Relaxed structures: TaMo

The Mo and Ta atoms of TaMo were arranged in different patterns on the sites that they share. All patterns used one cell of 8 atoms, and the atoms and the lattice relaxed.

TaMo (R-3m), relaxed in r2SCAN (VASP):
{"group": "R-3m", "cell": {"a": 9.165, "c": 5.516}, "sites": [["Mo", "3b", 0, 0, 0.5], ["Mo", "9e", 0, 0.5, 0], ["Ta", "3a", 0, 0, 0], ["Ta", "9d", 0, 0.5, 0.5]]}

TaMo (R-3m), relaxed in PBEsol (Quantum ESPRESSO):
{"group": "R-3m", "cell": {"a": 9.071, "c": 5.486}, "sites": [["Mo", "3a", 0, 0, 0], ["Mo", "9d", 0, 0.5, 0.5], ["Ta", "3b", 0, 0, 0.5], ["Ta", "9e", 0, 0.5, 0]]}

TaMo (I41/amd), relaxed in r2SCAN (VASP):
{"group": "I4_1/amd", "origin": 2, "cell": {"a": 6.448, "c": 6.432}, "sites": [["Mo", "8c", 0, 0, 0], ["Ta", "8d", 0, 0, 0.5]]}

TaMo (I41/amd), relaxed in PBEsol (Quantum ESPRESSO):
{"group": "I4_1/amd", "origin": 2, "cell": {"a": 6.392, "c": 6.38}, "sites": [["Mo", "8c", 0, 0, 0], ["Ta", "8d", 0, 0, 0.5]]}
